Orthorhombic WV2CrN4 from first principles

WV2CrN4 was modelled from TiV2CrN4 (P2/m; itself made from TiN by substitution) by rearranging the V and Cr atoms into a pattern of space group Cmmm, then replacing Ti by Nb, then replacing Nb by W.

How was it computed?
We optimised the atoms and lattice with plane-wave r2SCAN in VASP, keeping the symmetry. We then ran the hybrid HSE06 (VASP) on the result. For comparison we relaxed it with PBEsol (GPAW).

Computing times, on virtual CPUs of a shared Intel Xeon server
Method | k-points | One run
r2SCAN (VASP) | 8×8×12 | not given
PBEsol (GPAW) | 8×8×12 | 13 min on 8 CPUs
HSE06 (VASP) | 6×6×10 | not given
One run is the wall time to compute the 8-atom cell from scratch, at fixed geometry with those k-points, plus any analysis of its bands, orbitals and charges, which differs between methods. HSE06 (VASP) takes its exact exchange from every second k-point along each axis.

A machine-learned potential finds that this structure, once disturbed, distorts and gains at least 81 meV per atom. r2SCAN tends to overstate a metal's moments. HSE06 tends to make a metal's bands too wide and its moments too large, so a GGA is often nearer to measurement. The density of states is a broadened average over interpolated bands, and can be 20% or more from the value at the Fermi level itself. The spins were started parallel, and another order may lie lower. A review of the runs doubts the density of states from HSE06 (VASP), as the average over energy may be far from the value at the Fermi level itself, and can even change the other way.

Where are the atoms?
data_WV2CrN4
_symmetry_space_group_name_H-M 'Cmmm'
_symmetry_Int_Tables_number 65
_cell_length_a 5.965
_cell_length_b 8.515
_cell_length_c 2.964
_cell_angle_alpha 90
_cell_angle_beta 90
_cell_angle_gamma 90
loop_
_atom_site_label
_atom_site_fract_x
_atom_site_fract_y
_atom_site_fract_z
N1 0.2422 0 0
N2 0 0.2452 0.5
W1 0 0.5 0.5
V1 0.25 0.25 0
Cr1 0 0 0.5

What does the calculation predict?
Property | r2SCAN | HSE06 | PBEsol
Formation energy (eV/atom) | −0.804 | n/a | −0.695
Spin moment per atom (μB) | 0.67 | 0.65 | 0.19
Volume per atom (Å³) | 9.41 | n/a | 8.93
Density of states at E_F (states/eV per atom) | 0.45 | 0.14 | 0.74

It has no band gap in r2SCAN. It has none in HSE06 either.

What is known of its stability?
At 0 K, the machine-learned potential MACE-MPA-0 finds it unstable, with imaginary vibration at the zone centre (down to 148i cm⁻¹).